Relaxed structures: MgHg2ZnTe4

A uniaxial stress strained MgHg2ZnTe4 along [001]. Positive strain is tensile. Indices refer to the conventional cell of the ordered crystal (Pmm2). On the tetragonal axes of the simpler crystal in which Mg and Zn aren't told apart, [001] is of the type <001>. The atoms and the rest of the lattice relaxed, so that the only stress is the imposed one.

MgHg2ZnTe4 (Pmm2), relaxed in HSE06 (VASP):
{"group": "Pmm2", "cell": {"a": 4.547, "b": 9.124, "c": 6.411}, "sites": [["Hg", "2g", 0, 0.2424, 0.0005], ["Mg", "1d", 0.5, 0.5, 0.4979], ["Te", "1a", 0, 0, 0.2755], ["Te", "1b", 0, 0.5, 0.2492], ["Te", "2h", 0.5, 0.2418, 0.7366], ["Zn", "1c", 0.5, 0, 0.5032]]}

MgHg2ZnTe4 (Pmm2), relaxed in optB88-vdW (SIESTA):
{"group": "Pmm2", "cell": {"a": 4.605, "b": 9.216, "c": 6.477}, "sites": [["Hg", "2g", 0, 0.2445, 0.0002], ["Mg", "1d", 0.5, 0.5, 0.5003], ["Te", "1a", 0, 0, 0.2744], ["Te", "1b", 0, 0.5, 0.2534], ["Te", "2h", 0.5, 0.2417, 0.7359], ["Zn", "1c", 0.5, 0, 0.4998]]}

MgHg2ZnTe4 (Pmm2), -1% uniaxial strain along [001], relaxed in HSE06 (VASP):
{"group": "Pmm2", "cell": {"a": 4.565, "b": 9.16, "c": 6.346}, "sites": [["Hg", "2g", 0, 0.2425, 0.0005], ["Mg", "1d", 0.5, 0.5, 0.4979], ["Te", "1a", 0, 0, 0.2757], ["Te", "1b", 0, 0.5, 0.2493], ["Te", "2h", 0.5, 0.2418, 0.7364], ["Zn", "1c", 0.5, 0, 0.5033]]}

MgHg2ZnTe4 (Pmm2), -1% uniaxial strain along [001], relaxed in PBEsol (VASP):
{"group": "Pmm2", "cell": {"a": 4.533, "b": 9.112, "c": 6.281}, "sites": [["Hg", "2g", 0, 0.241, 0.0008], ["Mg", "1d", 0.5, 0.5, 0.4984], ["Te", "1a", 0, 0, 0.2789], ["Te", "1b", 0, 0.5, 0.2463], ["Te", "2h", 0.5, 0.2398, 0.7358], ["Zn", "1c", 0.5, 0, 0.5032]]}

MgHg2ZnTe4 (Pmm2), -1% uniaxial strain along [001], relaxed in r2SCAN (VASP):
{"group": "Pmm2", "cell": {"a": 4.566, "b": 9.163, "c": 6.336}, "sites": [["Hg", "2g", 0, 0.2414, 0.0007], ["Mg", "1d", 0.5, 0.5, 0.498], ["Te", "1a", 0, 0, 0.2789], ["Te", "1b", 0, 0.5, 0.2497], ["Te", "2h", 0.5, 0.2408, 0.7346], ["Zn", "1c", 0.5, 0, 0.5028]]}

MgHg2ZnTe4 (Pmm2), -1% uniaxial strain along [001], relaxed in optB88-vdW (SIESTA):
{"group": "Pmm2", "cell": {"a": 4.621, "b": 9.257, "c": 6.413}, "sites": [["Hg", "2g", 0, 0.2445, 0.0003], ["Mg", "1d", 0.5, 0.5, 0.5003], ["Te", "1a", 0, 0, 0.275], ["Te", "1b", 0, 0.5, 0.2532], ["Te", "2h", 0.5, 0.2415, 0.7355], ["Zn", "1c", 0.5, 0, 0.4999]]}

MgHg2ZnTe4 (Pmm2), -2% uniaxial strain along [001], relaxed in HSE06 (VASP):
{"group": "Pmm2", "cell": {"a": 4.582, "b": 9.196, "c": 6.282}, "sites": [["Hg", "2g", 0, 0.2426, 0.0005], ["Mg", "1d", 0.5, 0.5, 0.4981], ["Te", "1a", 0, 0, 0.2759], ["Te", "1b", 0, 0.5, 0.2496], ["Te", "2h", 0.5, 0.2417, 0.7361], ["Zn", "1c", 0.5, 0, 0.5032]]}

MgHg2ZnTe4 (Pmm2), -2% uniaxial strain along [001], relaxed in PBEsol (VASP):
{"group": "Pmm2", "cell": {"a": 4.551, "b": 9.148, "c": 6.217}, "sites": [["Hg", "2g", 0, 0.2411, 0.0008], ["Mg", "1d", 0.5, 0.5, 0.4986], ["Te", "1a", 0, 0, 0.2791], ["Te", "1b", 0, 0.5, 0.2467], ["Te", "2h", 0.5, 0.2398, 0.7355], ["Zn", "1c", 0.5, 0, 0.503]]}

MgHg2ZnTe4 (Pmm2), -2% uniaxial strain along [001], relaxed in r2SCAN (VASP):
{"group": "Pmm2", "cell": {"a": 4.584, "b": 9.199, "c": 6.272}, "sites": [["Hg", "2g", 0, 0.2415, 0.0007], ["Mg", "1d", 0.5, 0.5, 0.4981], ["Te", "1a", 0, 0, 0.2791], ["Te", "1b", 0, 0.5, 0.2499], ["Te", "2h", 0.5, 0.2408, 0.7343], ["Zn", "1c", 0.5, 0, 0.5027]]}

MgHg2ZnTe4 (Pmm2), -2% uniaxial strain along [001], relaxed in optB88-vdW (SIESTA):
{"group": "Pmm2", "cell": {"a": 4.642, "b": 9.294, "c": 6.348}, "sites": [["Hg", "2g", 0, 0.2444, 0.0002], ["Mg", "1d", 0.5, 0.5, 0.5001], ["Te", "1a", 0, 0, 0.2754], ["Te", "1b", 0, 0.5, 0.2532], ["Te", "2h", 0.5, 0.2415, 0.7353], ["Zn", "1c", 0.5, 0, 0.5002]]}

MgHg2ZnTe4 (Pmm2), -3% uniaxial strain along [001], relaxed in HSE06 (VASP):
{"group": "Pmm2", "cell": {"a": 4.6, "b": 9.232, "c": 6.218}, "sites": [["Hg", "2g", 0, 0.2427, 0.0005], ["Mg", "1d", 0.5, 0.5, 0.4982], ["Te", "1a", 0, 0, 0.2761], ["Te", "1b", 0, 0.5, 0.2499], ["Te", "2h", 0.5, 0.2417, 0.7358], ["Zn", "1c", 0.5, 0, 0.5032]]}

MgHg2ZnTe4 (Pmm2), -3% uniaxial strain along [001], relaxed in PBEsol (VASP):
{"group": "Pmm2", "cell": {"a": 4.569, "b": 9.185, "c": 6.154}, "sites": [["Hg", "2g", 0, 0.2413, 0.0008], ["Mg", "1d", 0.5, 0.5, 0.499], ["Te", "1a", 0, 0, 0.2793], ["Te", "1b", 0, 0.5, 0.247], ["Te", "2h", 0.5, 0.2397, 0.7351], ["Zn", "1c", 0.5, 0, 0.5028]]}

MgHg2ZnTe4 (Pmm2), -3% uniaxial strain along [001], relaxed in r2SCAN (VASP):
{"group": "Pmm2", "cell": {"a": 4.602, "b": 9.236, "c": 6.208}, "sites": [["Hg", "2g", 0, 0.2416, 0.0007], ["Mg", "1d", 0.5, 0.5, 0.4982], ["Te", "1a", 0, 0, 0.2794], ["Te", "1b", 0, 0.5, 0.2501], ["Te", "2h", 0.5, 0.2408, 0.734], ["Zn", "1c", 0.5, 0, 0.5029]]}

MgHg2ZnTe4 (Pmm2), -3% uniaxial strain along [001], relaxed in optB88-vdW (SIESTA):
{"group": "Pmm2", "cell": {"a": 4.662, "b": 9.333, "c": 6.283}, "sites": [["Hg", "2g", 0, 0.2447, 0.0002], ["Mg", "1d", 0.5, 0.5, 0.5007], ["Te", "1a", 0, 0, 0.2751], ["Te", "1b", 0, 0.5, 0.254], ["Te", "2h", 0.5, 0.2414, 0.7351], ["Zn", "1c", 0.5, 0, 0.4995]]}

MgHg2ZnTe4 (Pmm2), -3% uniaxial strain along [001], other dimensions held, relaxed in HSE06 (VASP):
{"group": "Pmm2", "cell": {"a": 4.548, "b": 9.125, "c": 6.218}, "sites": [["Hg", "2g", 0, 0.2427, 0.0005], ["Mg", "1d", 0.5, 0.5, 0.4987], ["Te", "1a", 0, 0, 0.2763], ["Te", "1b", 0, 0.5, 0.2503], ["Te", "2h", 0.5, 0.2418, 0.7356], ["Zn", "1c", 0.5, 0, 0.5025]]}

MgHg2ZnTe4 (Pmm2), -3% uniaxial strain along [001], other dimensions held, relaxed in PBEsol (VASP):
{"group": "Pmm2", "cell": {"a": 4.515, "b": 9.076, "c": 6.154}, "sites": [["Hg", "2g", 0, 0.2413, 0.0008], ["Mg", "1d", 0.5, 0.5, 0.4995], ["Te", "1a", 0, 0, 0.2794], ["Te", "1b", 0, 0.5, 0.2475], ["Te", "2h", 0.5, 0.2399, 0.7349], ["Zn", "1c", 0.5, 0, 0.5021]]}

MgHg2ZnTe4 (Pmm2), -3% uniaxial strain along [001], other dimensions held, relaxed in r2SCAN (VASP):
{"group": "Pmm2", "cell": {"a": 4.549, "b": 9.128, "c": 6.208}, "sites": [["Hg", "2g", 0, 0.2416, 0.0007], ["Mg", "1d", 0.5, 0.5, 0.4986], ["Te", "1a", 0, 0, 0.2795], ["Te", "1b", 0, 0.5, 0.2504], ["Te", "2h", 0.5, 0.241, 0.7339], ["Zn", "1c", 0.5, 0, 0.5024]]}

MgHg2ZnTe4 (Pmm2), -3% uniaxial strain along [001], other dimensions held, relaxed in optB88-vdW (SIESTA):
{"group": "Pmm2", "cell": {"a": 4.604, "b": 9.216, "c": 6.283}, "sites": [["Hg", "2g", 0, 0.245, 0.0001], ["Mg", "1d", 0.5, 0.5, 0.5011], ["Te", "1a", 0, 0, 0.275], ["Te", "1b", 0, 0.5, 0.2552], ["Te", "2h", 0.5, 0.2417, 0.7348], ["Zn", "1c", 0.5, 0, 0.499]]}
